Relaxed structures: IrCo6Ni5

A uniaxial stress strained IrCo6Ni5 along [001]. Positive strain is tensile. Indices refer to the conventional cell of the ordered crystal (Cmmm). On the tetragonal axes of the simpler crystal in which Ni and Ir aren't told apart, [001] is of the type <001>. The atoms and the rest of the lattice relaxed, so that the only stress is the imposed one.

IrCo6Ni5 (Cmmm), spin-polarized, relaxed in PBEsol:
{"group": "Cmmm", "cell": {"a": 3.492, "b": 10.427, "c": 7.099}, "sites": [["Co", "4k", 0, 0, 0.2441], ["Co", "8n", 0, 0.3311, 0.2461], ["Ir", "2c", 0, 0.5, 0.5], ["Ni", "2b", 0, 0.5, 0], ["Ni", "4i", 0, 0.1662, 0], ["Ni", "4j", 0, 0.17, 0.5]]}

IrCo6Ni5 (Cmmm), +1.5% uniaxial strain along [001], spin-polarized, relaxed in r2SCAN:
{"group": "Cmmm", "cell": {"a": 3.567, "b": 10.172, "c": 7.342}, "sites": [["Co", "4k", 0, 0, 0.2449], ["Co", "8n", 0, 0.3315, 0.2459], ["Ir", "2c", 0, 0.5, 0.5], ["Ni", "2b", 0, 0.5, 0], ["Ni", "4i", 0, 0.1667, 0], ["Ni", "4j", 0, 0.1717, 0.5]]}

IrCo6Ni5 (Cmmm), +1.5% uniaxial strain along [001], spin-polarized, relaxed in PBEsol:
{"group": "Cmmm", "cell": {"a": 3.478, "b": 10.366, "c": 7.206}, "sites": [["Co", "4k", 0, 0, 0.2443], ["Co", "8n", 0, 0.3313, 0.2462], ["Ir", "2c", 0, 0.5, 0.5], ["Ni", "2b", 0, 0.5, 0], ["Ni", "4i", 0, 0.1662, 0], ["Ni", "4j", 0, 0.1702, 0.5]]}

IrCo6Ni5 (Cmmm), +3% uniaxial strain along [001], spin-polarized, relaxed in r2SCAN:
{"group": "Cmmm", "cell": {"a": 3.584, "b": 10.034, "c": 7.451}, "sites": [["Co", "4k", 0, 0, 0.2453], ["Co", "8n", 0, 0.3318, 0.2457], ["Ir", "2c", 0, 0.5, 0.5], ["Ni", "2b", 0, 0.5, 0], ["Ni", "4i", 0, 0.1665, 0], ["Ni", "4j", 0, 0.1719, 0.5]]}

IrCo6Ni5 (Cmmm), +3% uniaxial strain along [001], spin-polarized, relaxed in PBEsol:
{"group": "Cmmm", "cell": {"a": 3.466, "b": 10.309, "c": 7.312}, "sites": [["Co", "4k", 0, 0, 0.2445], ["Co", "8n", 0, 0.3314, 0.2463], ["Ir", "2c", 0, 0.5, 0.5], ["Ni", "2b", 0, 0.5, 0], ["Ni", "4i", 0, 0.1662, 0], ["Ni", "4j", 0, 0.1705, 0.5]]}

IrCo6Ni5 (Cmmm), +4.5% uniaxial strain along [001], spin-polarized, relaxed in r2SCAN:
{"group": "Cmmm", "cell": {"a": 3.609, "b": 9.878, "c": 7.559}, "sites": [["Co", "4k", 0, 0, 0.2459], ["Co", "8n", 0, 0.3321, 0.2455], ["Ir", "2c", 0, 0.5, 0.5], ["Ni", "2b", 0, 0.5, 0], ["Ni", "4i", 0, 0.1663, 0], ["Ni", "4j", 0, 0.172, 0.5]]}

IrCo6Ni5 (Cmmm), +4.5% uniaxial strain along [001], spin-polarized, relaxed in PBEsol (doubtful: it relaxed to a cell whose proportions differ from the given one's by over 8%):
{"group": "Cmmm", "cell": {"a": 3.455, "b": 10.255, "c": 7.419}, "sites": [["Co", "4k", 0, 0, 0.2447], ["Co", "8n", 0, 0.3316, 0.2463], ["Ir", "2c", 0, 0.5, 0.5], ["Ni", "2b", 0, 0.5, 0], ["Ni", "4i", 0, 0.1662, 0], ["Ni", "4j", 0, 0.1706, 0.5]]}

IrCo6Ni5 (Cmmm), +4.5% uniaxial strain along [001], other dimensions held, spin-polarized, relaxed in r2SCAN:
{"group": "Cmmm", "cell": {"a": 3.563, "b": 10.282, "c": 7.559}, "sites": [["Co", "4k", 0, 0, 0.2452], ["Co", "8n", 0, 0.3319, 0.2467], ["Ir", "2c", 0, 0.5, 0.5], ["Ni", "2b", 0, 0.5, 0], ["Ni", "4i", 0, 0.1672, 0], ["Ni", "4j", 0, 0.1718, 0.5]]}

IrCo6Ni5 (Cmmm), +4.5% uniaxial strain along [001], other dimensions held, spin-polarized, relaxed in PBEsol:
{"group": "Cmmm", "cell": {"a": 3.492, "b": 10.427, "c": 7.419}, "sites": [["Co", "4k", 0, 0, 0.2449], ["Co", "8n", 0, 0.3316, 0.2468], ["Ir", "2c", 0, 0.5, 0.5], ["Ni", "2b", 0, 0.5, 0], ["Ni", "4i", 0, 0.1662, 0], ["Ni", "4j", 0, 0.1702, 0.5]]}
